Relaxed structures: GaAl2N3

Hydrostatic pressure was applied to GaAl2N3. The atoms and the lattice relaxed at each pressure.

GaAl2N3 (P-3m1), at 4 GPa, relaxed in r2SCAN (VASP):
{"group": "P-3m1", "cell": {"a": 2.884, "c": 7.073}, "sites": [["Al", "2d", "1/3", "2/3", 0.8365], ["Ga", "1b", 0, 0, 0.5], ["N", "1a", 0, 0, 0], ["N", "2d", "1/3", "2/3", 0.3243]]}

GaAl2N3 (P-3m1), at 4 GPa, relaxed in PBEsol (VASP):
{"group": "P-3m1", "cell": {"a": 2.889, "c": 7.08}, "sites": [["Al", "2d", "1/3", "2/3", 0.8364], ["Ga", "1b", 0, 0, 0.5], ["N", "1a", 0, 0, 0], ["N", "2d", "1/3", "2/3", 0.3247]]}

GaAl2N3 (P-3m1), at 8 GPa, relaxed in r2SCAN (VASP):
{"group": "P-3m1", "cell": {"a": 2.871, "c": 7.04}, "sites": [["Al", "2d", "1/3", "2/3", 0.8366], ["Ga", "1b", 0, 0, 0.5], ["N", "1a", 0, 0, 0], ["N", "2d", "1/3", "2/3", 0.3242]]}

GaAl2N3 (P-3m1), at 8 GPa, relaxed in PBEsol (VASP):
{"group": "P-3m1", "cell": {"a": 2.875, "c": 7.046}, "sites": [["Al", "2d", "1/3", "2/3", 0.8364], ["Ga", "1b", 0, 0, 0.5], ["N", "1a", 0, 0, 0], ["N", "2d", "1/3", "2/3", 0.3246]]}

GaAl2N3 (P-3m1), at 12 GPa, relaxed in r2SCAN (VASP):
{"group": "P-3m1", "cell": {"a": 2.859, "c": 7.01}, "sites": [["Al", "2d", "1/3", "2/3", 0.8366], ["Ga", "1b", 0, 0, 0.5], ["N", "1a", 0, 0, 0], ["N", "2d", "1/3", "2/3", 0.3242]]}

GaAl2N3 (P-3m1), at 12 GPa, relaxed in PBEsol (VASP):
{"group": "P-3m1", "cell": {"a": 2.862, "c": 7.014}, "sites": [["Al", "2d", "1/3", "2/3", 0.8364], ["Ga", "1b", 0, 0, 0.5], ["N", "1a", 0, 0, 0], ["N", "2d", "1/3", "2/3", 0.3246]]}
